Relaxed structures: In3Ga2AlP6

Biaxial strain was applied to In3Ga2AlP6 in the (0001) plane. Positive strain is tensile. The atoms and the rest of the lattice relaxed, so that the only stress is the imposed one.

In3Ga2AlP6 (P3m1), -2.4% biaxial strain in the (0001) plane, relaxed in PBEsol (VASP):
{"group": "P3m1", "cell": {"a": 3.908, "c": 19.931}, "sites": [["Al", "1a", 0, 0, 0.9961], ["Ga", "1c", "2/3", "1/3", 0.3293], ["Ga", "1c", "2/3", "1/3", 0.8391], ["In", "1a", 0, 0, 0.4946], ["In", "1b", "1/3", "2/3", 0.1615], ["In", "1b", "1/3", "2/3", 0.6715], ["P", "1a", 0, 0, 0.3674], ["P", "1a", 0, 0, 0.8774], ["P", "1b", "1/3", "2/3", 0.0342], ["P", "1b", "1/3", "2/3", 0.5453], ["P", "1c", "2/3", "1/3", 0.2118], ["P", "1c", "2/3", "1/3", 0.7218]]}

In3Ga2AlP6 (P3m1), -1.2% biaxial strain in the (0001) plane, relaxed in PBEsol (VASP):
{"group": "P3m1", "cell": {"a": 3.956, "c": 19.795}, "sites": [["Al", "1a", 0, 0, 0.9966], ["Ga", "1c", "2/3", "1/3", 0.3296], ["Ga", "1c", "2/3", "1/3", 0.8394], ["In", "1a", 0, 0, 0.4954], ["In", "1b", "1/3", "2/3", 0.1621], ["In", "1b", "1/3", "2/3", 0.6722], ["P", "1a", 0, 0, 0.367], ["P", "1a", 0, 0, 0.877], ["P", "1b", "1/3", "2/3", 0.0337], ["P", "1b", "1/3", "2/3", 0.5447], ["P", "1c", "2/3", "1/3", 0.2112], ["P", "1c", "2/3", "1/3", 0.721]]}

In3Ga2AlP6 (P3m1), +1.2% biaxial strain in the (0001) plane, relaxed in PBEsol (VASP):
{"group": "P3m1", "cell": {"a": 4.052, "c": 19.55}, "sites": [["Al", "1a", 0, 0, 0.9974], ["Ga", "1c", "2/3", "1/3", 0.3303], ["Ga", "1c", "2/3", "1/3", 0.8398], ["In", "1a", 0, 0, 0.4968], ["In", "1b", "1/3", "2/3", 0.1634], ["In", "1b", "1/3", "2/3", 0.6733], ["P", "1a", 0, 0, 0.3665], ["P", "1a", 0, 0, 0.8763], ["P", "1b", "1/3", "2/3", 0.0329], ["P", "1b", "1/3", "2/3", 0.5437], ["P", "1c", "2/3", "1/3", 0.21], ["P", "1c", "2/3", "1/3", 0.7197]]}

In3Ga2AlP6 (P3m1), +2.4% biaxial strain in the (0001) plane, relaxed in PBEsol (VASP):
{"group": "P3m1", "cell": {"a": 4.1, "c": 19.418}, "sites": [["Al", "1a", 0, 0, 0.9978], ["Ga", "1c", "2/3", "1/3", 0.3306], ["Ga", "1c", "2/3", "1/3", 0.84], ["In", "1a", 0, 0, 0.4975], ["In", "1b", "1/3", "2/3", 0.164], ["In", "1b", "1/3", "2/3", 0.6738], ["P", "1a", 0, 0, 0.3662], ["P", "1a", 0, 0, 0.8759], ["P", "1b", "1/3", "2/3", 0.0325], ["P", "1b", "1/3", "2/3", 0.5432], ["P", "1c", "2/3", "1/3", 0.2095], ["P", "1c", "2/3", "1/3", 0.719]]}

In3Ga2AlP6 (P3m1), +2.4% biaxial strain in the (0001) plane, other dimensions held, relaxed in PBEsol (VASP):
{"group": "P3m1", "cell": {"a": 4.1, "c": 19.663}, "sites": [["Al", "1a", 0, 0, 0.9974], ["Ga", "1c", "2/3", "1/3", 0.3303], ["Ga", "1c", "2/3", "1/3", 0.8396], ["In", "1a", 0, 0, 0.4972], ["In", "1b", "1/3", "2/3", 0.1638], ["In", "1b", "1/3", "2/3", 0.6734], ["P", "1a", 0, 0, 0.3666], ["P", "1a", 0, 0, 0.8762], ["P", "1b", "1/3", "2/3", 0.0329], ["P", "1b", "1/3", "2/3", 0.5435], ["P", "1c", "2/3", "1/3", 0.2098], ["P", "1c", "2/3", "1/3", 0.7193]]}
